Relaxed structures: IrPt3Si4

The amount of Ag in IrPt3Si4 was varied, by putting it in place of one Pt atom (site 3 of 3) in cells of 32 and 16 atoms. In each cell the atoms and the lattice relaxed.

Ag substituting for Pt (site 3 of 3) in IrPt3Si4 (Pm), 8.33% Ag, relaxed in r2SCAN (VASP):
32
Lattice="-5.5224 0 -5.9968 5.5437 0 -6.0169 5.533 -7.1784 -0.01" pbc="T T T"
Pt 2.848 -5.384 -10.21
Pt 2.822 -1.774 -10.186
Si 0.965 -3.579 -9.483
Si 1.001 -0.011 -9.421
Si 4.576 -5.384 -8.466
Si -0.925 -1.797 -8.485
Si 4.608 -1.792 -8.495
Pt 2.764 -3.569 -7.863
Pt -2.769 -0.02 -7.853
Pt 2.782 -0.007 -7.832
Ir -0.004 -3.614 -7.194
Ir 5.533 -3.575 -7.167
Ir 0 -0.014 -7.157
Si 1.797 -5.384 -6.58
Si 7.27 -5.384 -6.527
Si 1.724 -1.807 -6.524
Si 3.741 -0.041 -5.558
Si 3.787 -7.175 -5.536
Si 3.787 -3.593 -5.536
Si -1.792 -3.548 -5.548
Ag 0.006 -5.384 -4.904
Pt 5.564 -5.384 -4.838
Pt 0.033 -1.856 -4.827
Pt 5.566 -1.733 -4.837
Pt 2.768 -5.384 -4.201
Pt 2.812 -1.815 -4.179
Si 0.954 -0.01 -3.476
Si 0.99 -3.579 -3.414
Si 4.591 -5.384 -2.524
Pt 2.772 -3.583 -1.826
Ir 5.518 -7.153 -1.197
Si 1.713 -1.782 -0.517

Ag substituting for Pt (site 3 of 3) in IrPt3Si4 (Pm), 8.33% Ag, relaxed in PBEsol (VASP):
32
Lattice="-5.4924 0 -5.9619 5.5109 0 -5.9794 5.5016 -7.1749 -0.0087" pbc="T T T"
Pt 2.812 -5.381 -10.132
Pt 2.786 -1.774 -10.112
Si 0.961 -3.578 -9.438
Si 0.991 -0.007 -9.38
Si 4.548 -5.381 -8.402
Si -0.921 -1.797 -8.425
Si 4.581 -1.79 -8.434
Pt 2.764 -3.568 -7.823
Pt -2.737 -0.02 -7.814
Pt 2.781 -0.004 -7.796
Ir 0.009 -3.612 -7.14
Ir 5.515 -3.574 -7.116
Ir 0.014 -0.013 -7.107
Si 1.785 -5.381 -6.544
Si 7.232 -5.381 -6.497
Si 1.719 -1.806 -6.495
Si 3.762 -7.171 -5.49
Si 3.762 -3.591 -5.49
Si -1.786 -3.547 -5.503
Si 3.716 -0.04 -5.512
Ag -0.013 -5.381 -4.882
Pt 5.515 -5.381 -4.82
Pt 0.015 -1.849 -4.809
Pt 5.517 -1.739 -4.817
Pt 2.733 -5.381 -4.158
Pt 2.777 -1.814 -4.142
Si 0.952 -0.009 -3.468
Si 0.981 -3.58 -3.409
Si 4.566 -5.381 -2.497
Pt 2.772 -3.583 -1.826
Ir 5.502 -7.151 -1.178
Si 1.709 -1.782 -0.524

Ag substituting for Pt (site 3 of 3) in IrPt3Si4 (Pm), 16.7% Ag, relaxed in r2SCAN (VASP):
16
Lattice="-5.5651 -3.5816 0.0001 5.5651 -3.5816 -0.0001 0.0002 3.5816 6.0247" pbc="T T T"
Si 3.752 -3.623 0.455
Si -1.813 -3.54 0.455
Ag 0.001 -5.372 1.127
Pt 0.018 -1.791 1.186
Pt -2.804 -1.791 1.814
Pt 2.868 -1.791 1.831
Si 0.994 -3.535 2.59
Si 0.994 -0.046 2.59
Si -0.963 -1.791 3.513
Si 4.612 -1.791 3.572
Pt -2.783 -0.017 4.178
Pt 2.782 0.017 4.177
Ir -0.018 -3.556 4.86
Ir -0.018 -0.025 4.86
Si 1.783 -1.791 5.463
Si 1.725 1.791 5.528

Ag substituting for Pt (site 3 of 3) in IrPt3Si4 (Pm), 16.7% Ag, relaxed in PBEsol (VASP):
16
Lattice="-5.5321 -3.5782 -0.001 5.5321 -3.5782 0.001 0.0014 3.5782 5.9862" pbc="T T T"
Si 3.729 -3.621 0.464
Si -1.803 -3.535 0.463
Ag -0.017 -5.367 1.111
Pt -0.001 -1.789 1.167
Pt -2.807 -1.789 1.821
Pt 2.833 -1.789 1.832
Si 0.988 -3.536 2.557
Si 0.988 -0.042 2.557
Si -0.953 -1.789 3.499
Si 4.585 -1.789 3.559
Pt -2.748 -0.017 4.14
Pt 2.784 0.017 4.141
Ir 0.001 -3.555 4.838
Ir 0.001 -0.023 4.838
Si 1.773 -1.789 5.422
Si 1.723 1.789 5.483
